Relaxed structures: SnO

A uniaxial stress strained SnO along [110]. Positive strain is tensile. The atoms and the rest of the lattice relaxed, so that the only stress is the imposed one.

SnO (P4/nmm), relaxed in HSE06+D3(BJ) (our DFT code):
{"group": "P4/nmm", "origin": 2, "cell": {"a": 3.766, "c": 4.666}, "sites": [["O", "2a", 0.25, 0.75, 0], ["Sn", "2c", 0.25, 0.25, 0.7552]]}

SnO (P4/nmm), relaxed in LDA (CP2K):
{"group": "P4/nmm", "origin": 2, "cell": {"a": 3.775, "c": 4.676}, "sites": [["O", "2a", 0.25, 0.75, 0], ["Sn", "2c", 0.25, 0.25, 0.7552]]}

SnO (P4/nmm), -2.4% uniaxial strain along [110], relaxed in r2SCAN+D3(BJ) (our DFT code):
{"group": "Cmme", "cell": {"a": 5.239, "b": 5.369, "c": 4.822}, "sites": [["O", "4a", 0.25, 0, 0], ["Sn", "4g", 0, 0.25, 0.7592]]}

SnO (P4/nmm), -2.4% uniaxial strain along [110], relaxed in rVV10 (our DFT code):
{"group": "Cmme", "cell": {"a": 5.369, "b": 5.505, "c": 5.007}, "sites": [["O", "4a", 0.25, 0, 0], ["Sn", "4g", 0, 0.25, 0.7643]]}

SnO (P4/nmm), -2.4% uniaxial strain along [110], relaxed in HSE06+D3(BJ) (our DFT code):
{"group": "Cmme", "cell": {"a": 5.197, "b": 5.324, "c": 4.699}, "sites": [["O", "4a", 0.25, 0, 0], ["Sn", "4g", 0, 0.25, 0.7534]]}

SnO (P4/nmm), -2.4% uniaxial strain along [110], relaxed in LDA (CP2K):
{"group": "Cmme", "cell": {"a": 5.21, "b": 5.339, "c": 4.709}, "sites": [["O", "4a", 0.25, 0, 0], ["Sn", "4g", 0, 0.25, 0.7537]]}

SnO (P4/nmm), -1.2% uniaxial strain along [110], relaxed in r2SCAN+D3(BJ) (our DFT code):
{"group": "Cmme", "cell": {"a": 5.303, "b": 5.368, "c": 4.806}, "sites": [["O", "4a", 0.25, 0, 0], ["Sn", "4g", 0, 0.25, 0.76]]}

SnO (P4/nmm), -1.2% uniaxial strain along [110], relaxed in rVV10 (our DFT code):
{"group": "Cmme", "cell": {"a": 5.436, "b": 5.503, "c": 4.976}, "sites": [["O", "4a", 0.25, 0, 0], ["Sn", "4g", 0, 0.25, 0.7644]]}

SnO (P4/nmm), -1.2% uniaxial strain along [110], relaxed in HSE06+D3(BJ) (our DFT code):
{"group": "Cmme", "cell": {"a": 5.261, "b": 5.325, "c": 4.684}, "sites": [["O", "4a", 0.25, 0, 0], ["Sn", "4g", 0, 0.25, 0.7544]]}

SnO (P4/nmm), -1.2% uniaxial strain along [110], relaxed in LDA (CP2K):
{"group": "Cmme", "cell": {"a": 5.274, "b": 5.339, "c": 4.693}, "sites": [["O", "4a", 0.25, 0, 0], ["Sn", "4g", 0, 0.25, 0.7545]]}

SnO (P4/nmm), +1.2% uniaxial strain along [110], relaxed in r2SCAN+D3(BJ) (our DFT code):
{"group": "Cmme", "cell": {"a": 5.366, "b": 5.432, "c": 4.766}, "sites": [["O", "4a", 0.25, 0, 0], ["Sn", "4g", 0, 0.25, 0.2387]]}

SnO (P4/nmm), +1.2% uniaxial strain along [110], relaxed in rVV10 (our DFT code):
{"group": "Cmme", "cell": {"a": 5.501, "b": 5.568, "c": 4.918}, "sites": [["O", "4a", 0.25, 0, 0], ["Sn", "4g", 0, 0.25, 0.2352]]}

SnO (P4/nmm), +1.2% uniaxial strain along [110], relaxed in HSE06+D3(BJ) (our DFT code):
{"group": "Cmme", "cell": {"a": 5.325, "b": 5.389, "c": 4.647}, "sites": [["O", "4a", 0.25, 0, 0], ["Sn", "4g", 0, 0.25, 0.2441]]}

SnO (P4/nmm), +1.2% uniaxial strain along [110], relaxed in LDA (CP2K):
{"group": "Cmme", "cell": {"a": 5.339, "b": 5.402, "c": 4.659}, "sites": [["O", "4a", 0.25, 0, 0], ["Sn", "4g", 0, 0.25, 0.2441]]}

SnO (P4/nmm), +2.4% uniaxial strain along [110], relaxed in r2SCAN+D3(BJ) (our DFT code):
{"group": "Cmme", "cell": {"a": 5.366, "b": 5.496, "c": 4.746}, "sites": [["O", "4a", 0.25, 0, 0], ["Sn", "4g", 0, 0.25, 0.2381]]}

SnO (P4/nmm), +2.4% uniaxial strain along [110], relaxed in rVV10 (our DFT code):
{"group": "Cmme", "cell": {"a": 5.501, "b": 5.634, "c": 4.891}, "sites": [["O", "4a", 0.25, 0, 0], ["Sn", "4g", 0, 0.25, 0.2348]]}

SnO (P4/nmm), +2.4% uniaxial strain along [110], relaxed in HSE06+D3(BJ) (our DFT code):
{"group": "Cmme", "cell": {"a": 5.325, "b": 5.453, "c": 4.628}, "sites": [["O", "4a", 0.25, 0, 0], ["Sn", "4g", 0, 0.25, 0.2435]]}

SnO (P4/nmm), +2.4% uniaxial strain along [110], relaxed in LDA (CP2K):
{"group": "Cmme", "cell": {"a": 5.339, "b": 5.466, "c": 4.642}, "sites": [["O", "4a", 0.25, 0, 0], ["Sn", "4g", 0, 0.25, 0.2434]]}

SnO (P4/nmm), +2.4% uniaxial strain along [110], other dimensions held, relaxed in r2SCAN+D3(BJ) (our DFT code):
{"group": "Cmme", "cell": {"a": 5.367, "b": 5.496, "c": 4.787}, "sites": [["O", "4a", 0.25, 0, 0], ["Sn", "4g", 0, 0.25, 0.2364]]}

SnO (P4/nmm), +2.4% uniaxial strain along [110], other dimensions held, relaxed in rVV10 (our DFT code):
{"group": "Cmme", "cell": {"a": 5.502, "b": 5.634, "c": 4.946}, "sites": [["O", "4a", 0.25, 0, 0], ["Sn", "4g", 0, 0.25, 0.2326]]}

SnO (P4/nmm), +2.4% uniaxial strain along [110], other dimensions held, relaxed in HSE06+D3(BJ) (our DFT code):
{"group": "Cmme", "cell": {"a": 5.325, "b": 5.453, "c": 4.666}, "sites": [["O", "4a", 0.25, 0, 0], ["Sn", "4g", 0, 0.25, 0.242]]}

SnO (P4/nmm), +2.4% uniaxial strain along [110], other dimensions held, relaxed in LDA (CP2K):
{"group": "Cmme", "cell": {"a": 5.338, "b": 5.466, "c": 4.675}, "sites": [["O", "4a", 0.25, 0, 0], ["Sn", "4g", 0, 0.25, 0.242]]}
